Relaxed structures: NbMo3

In NbMo3, every Mo atom was replaced by Ta, W or Re. Each began in the structure of NbMo3, and the atoms and the lattice relaxed within its symmetry.

NbW3 (P2/m), relaxed in PBEsol (VASP):
{"group": "P2/m", "cell": {"a": 2.752, "b": 4.495, "c": 5.276, "beta": 100.06}, "sites": [["Nb", "1g", 0.5, 0, 0.5], ["W", "1a", 0, 0, 0], ["W", "2n", 0.249, 0.5, 0.7516]]}

NbRe3 (P2/m), unstable to distortion according to a learned potential, relaxed in PBEsol (VASP):
{"group": "P2/m", "cell": {"a": 2.72, "b": 4.393, "c": 5.183, "beta": 100.67}, "sites": [["Nb", "1g", 0.5, 0, 0.5], ["Re", "1a", 0, 0, 0], ["Re", "2n", 0.276, 0.5, 0.7524]]}

NbTa3 (P2/m), held on the lattice of NbMo3, relaxed in PBEsol (VASP):
{"group": "P2/m", "cell": {"a": 2.739, "b": 4.472, "c": 5.24, "beta": 100.04}, "sites": [["Nb", "1g", 0.5, 0, 0.5], ["Ta", "1a", 0, 0, 0], ["Ta", "2n", 0.2621, 0.5, 0.7494]]}
